Relaxed structures: Sn6SiO8

The amount of Re in Sn6SiO8 was varied, by putting it in place of one Sn atom in cells of 30 and 15 atoms. In each cell the atoms and the lattice relaxed.

Re substituting for Sn in Sn6SiO8 (F-43m), 8.33% Re, spin-polarized, relaxed in r2SCAN (VASP):
{"group": "Pmm2", "cell": {"a": 7.112, "b": 7.334, "c": 10.347}, "sites": [["O", "2e", 0.209, 0, 0.1001], ["O", "2e", 0.3089, 0, 0.8384], ["O", "2f", 0.1866, 0.5, 0.3373], ["O", "2f", 0.2861, 0.5, 0.6043], ["O", "2g", 0, 0.241, 0.8781], ["O", "2g", 0, 0.3167, 0.1506], ["O", "2h", 0.5, 0.1849, 0.6562], ["O", "2h", 0.5, 0.2897, 0.3993], ["Re", "1a", 0, 0, 0.8075], ["Si", "1b", 0, 0.5, 0.2454], ["Si", "1c", 0.5, 0, 0.7456], ["Sn", "1a", 0, 0, 0.2428], ["Sn", "1d", 0.5, 0.5, 0.2647], ["Sn", "1d", 0.5, 0.5, 0.7401], ["Sn", "4i", 0.2487, 0.2461, 0.0014], ["Sn", "4i", 0.2509, 0.2536, 0.5049]]}

Re substituting for Sn in Sn6SiO8 (F-43m), 8.33% Re, spin-polarized, relaxed in PBEsol (VASP):
{"group": "Pmm2", "cell": {"a": 7.008, "b": 7.309, "c": 10.25}, "sites": [["O", "2e", 0.217, 0, 0.1041], ["O", "2e", 0.3044, 0, 0.8377], ["O", "2f", 0.189, 0.5, 0.3378], ["O", "2f", 0.2806, 0.5, 0.6063], ["O", "2g", 0, 0.24, 0.875], ["O", "2g", 0, 0.3153, 0.1486], ["O", "2h", 0.5, 0.1868, 0.6546], ["O", "2h", 0.5, 0.2856, 0.3951], ["Re", "1a", 0, 0, 0.8086], ["Si", "1b", 0, 0.5, 0.2445], ["Si", "1c", 0.5, 0, 0.7439], ["Sn", "1a", 0, 0, 0.2471], ["Sn", "1d", 0.5, 0.5, 0.2611], ["Sn", "1d", 0.5, 0.5, 0.7427], ["Sn", "4i", 0.2476, 0.2519, 0.5043], ["Sn", "4i", 0.2555, 0.2476, 0.0041]]}

Re substituting for Sn in Sn6SiO8 (F-43m), 16.7% Re, relaxed in r2SCAN (VASP):
{"group": "Imm2", "cell": {"a": 6.864, "b": 7.53, "c": 9.762}, "sites": [["O", "4c", 0.1976, 0.5, 0.3298], ["O", "4c", 0.214, 0, 0.1097], ["O", "4d", 0, 0.2213, 0.8726], ["O", "4d", 0, 0.3191, 0.1421], ["Re", "2a", 0, 0, 0.7878], ["Si", "2b", 0, 0.5, 0.2369], ["Sn", "2a", 0, 0, 0.2618], ["Sn", "8e", 0.2358, 0.253, 0.5138]]}

Re substituting for Sn in Sn6SiO8 (F-43m), 16.7% Re, relaxed in PBEsol (VASP):
{"group": "Imm2", "cell": {"a": 6.817, "b": 7.515, "c": 9.556}, "sites": [["O", "4c", 0.2026, 0.5, 0.3267], ["O", "4c", 0.2193, 0, 0.1164], ["O", "4d", 0, 0.2171, 0.8696], ["O", "4d", 0, 0.3172, 0.139], ["Re", "2a", 0, 0, 0.7781], ["Si", "2b", 0, 0.5, 0.2343], ["Sn", "2a", 0, 0, 0.2701], ["Sn", "8e", 0.2303, 0.2525, 0.5161]]}
